Relaxed structures: LiAlCl4

In a sheet of LiAlCl4, every Cl atom was replaced by Br or I. Each began in the structure of LiAlCl4, and the atoms and the in-plane lattice relaxed within its symmetry.

A sheet of LiAlBr4, relaxed in PBE (Quantum ESPRESSO):
6
Lattice="6.6349 0 0 0 3.761 0 0 0 15.9079" pbc="T T F"
Br 4.329 0 6.469
Br 1.314 1.88 6.55
Li 0 0 7.954
Al 3.317 1.88 7.954
Br 2.306 0 9.439
Br 5.321 1.88 9.358

A sheet of LiAlI4, relaxed in PBE (Quantum ESPRESSO):
6
Lattice="7.1963 0 0 0 4.109 0 0 0 16.1765" pbc="T T F"
I 4.731 0 6.453
I 1.408 2.055 6.511
Li 0 0 8.088
Al 3.598 2.055 8.088
I 2.465 0 9.724
I 5.788 2.055 9.666

A sheet of LiAlBr4, held on the lattice of LiAlCl4, relaxed in PBE (Quantum ESPRESSO):
6
Lattice="6.2703 0 0 0 3.5221 0 0 0 15.7521" pbc="T T F"
Br 4.165 0 6.359
Br 1.194 1.761 6.393
Li 0 0 7.876
Al 3.135 1.761 7.876
Br 2.105 0 9.393
Br 5.076 1.761 9.359
